Computed properties of Ta2Au2C (R-3m)

Ta2Au2C was modelled from Ti2Au2C (R-3m) by replacing Ti by Ta.

r2SCAN: meta-GGA DFT (our DFT code), gave the structure
HSE06: hybrid DFT (our DFT code), relaxed for itself
PBEsol: plane-wave DFT (our DFT code), relaxed for itself
RPA@r2SCAN: random-phase approximation (VASP), at the r2SCAN geometry

Computing times, on virtual CPUs of a shared AMD EPYC server
Method | k-points | One run
r2SCAN (our DFT code) | 14×14×14 | 1.9 min on 1 CPU
r2SCAN (VASP) | 14×14×14 | not given
PBEsol (our DFT code) | 14×14×14 | 73 s on 1 CPU
MS2 (VASP) | 14×14×14 | not given
HSE06 (our DFT code) | 11×11×11 | 44 s on 12 CPUs
RPA@r2SCAN (VASP) | n/a | not given
One run is the wall time to compute the 5-atom cell from scratch, at fixed geometry with those k-points, plus any analysis of its bands, orbitals and charges, which differs between methods. The RPA's time for a cell covers about twenty starts of its program, on the primitive cell and several k-meshes, which count as one run.

The formation energy's elemental references include diamond-cubic C. The RPA's numerical error is about 5 meV per atom in a crystal with a clear gap and 15 in one without, or at times three times that, so it doesn't resolve smaller differences. HSE06 tends to make a metal's bands too wide and its moments too large, so a GGA is often nearer to measurement. The density of states is a broadened average over interpolated bands, and can be 20% or more from the value at the Fermi level itself.

Property | r2SCAN | HSE06 | PBEsol | RPA@r2SCAN
Formation energy (eV/atom) | −0.412 | −0.416 | −0.399 | −0.387
Volume per atom (Å³) | 15.38 | 15.34 | 15.05 | n/a
Bulk modulus (GPa) | 202 | 201 | 211 | n/a
Density of states at E_F (states/eV per atom) | 0.41 | 0.31 | 0.51 | n/a
Shear modulus (GPa) | 65 | 61 | 63 | n/a
Debye temperature from elasticity (K) | 266 | 259 | 261 | n/a
Highest phonon at Γ (cm⁻¹) | n/a | 686 | 684 | n/a

It has no band gap in r2SCAN, and the states at the Fermi level are mainly Ta d. It has none in HSE06 either. The machine-learned potential MACE-MPA-0 disagrees on the highest TO phonon at Γ, giving 434 cm⁻¹.

At 0 K, PBEsol finds no imaginary vibration at the zone centre.

The crystal is trigonal (R-3m). Its primitive cell in extended XYZ format, in Å:
5
Lattice="3.1301 0 0 -1.5651 -2.7108 0 0 1.8072 -9.0604" pbc="T T T"
C 0 0 0
Ta 1.565 0.904 -7.837
Ta 0 -1.807 -1.224
Au 1.565 -0.904 -5.663
Au 0 0 -3.397